Crystal record: LuAsO3 (R-3c)

This crystal was derived from LuBO3 (R-3c) by replacing B by As.

We optimised the atoms and lattice with plane-wave r2SCAN in VASP, keeping the symmetry. We then ran the hybrid HSE06@PBE (GPAW) on the result. For comparison we relaxed it with PBEsol (VASP) and the machine-learned potential SevenNet-l3i5.

Computing times, on virtual CPUs of a shared Intel Xeon server
Method | k-points | One run
r2SCAN (VASP) | 8×8×8 | not given
r2SCAN (GPAW) | 8×8×8 | 13 min on 8 CPUs
PBEsol (VASP) | 8×8×8 | not given
SCAN (VASP) | 8×8×8 | not given
HSE06@PBE (GPAW) | 5×5×5 | 18 min on 8 CPUs
SevenNet-l3i5 | n/a | under 1 s on 1 CPU
One run is the wall time to compute the 10-atom cell from scratch, at fixed geometry with those k-points, plus any analysis of its bands, orbitals and charges, which differs between methods.

The cell's proportions changed by 25% as it relaxed. A machine-learned potential finds that this structure, once disturbed, distorts and gains at least 269 meV per atom.

{"space_group": "R-3c (No. 167, hexagonal axes)", "abc_angstrom": [5.64, 5.64, 15.068], "angles": [90, 90, 120], "sites": [["As", "6a", 0, 0, 0.25], ["O", "18e", 0, 0.6551, 0.25], ["Lu", "6b", 0, 0, 0]]}

Lu has 6 O at 2.23 Å; As has 3 O at 1.95 Å.

Method | Band gap (eV) | Formation energy (eV/atom) | Volume per atom (Å³) | Highest TO phonon at Γ (cm⁻¹)
r2SCAN | 0.19 | −2.151 | 13.84 | n/a
HSE06@PBE | 1.09 | n/a | n/a | n/a
PBEsol | 0.21 | −2.072 | 13.59 | 559
SevenNet-l3i5 | n/a | −2.107 | 13.65 | 522

At 0 K, PBEsol finds it unstable against strain.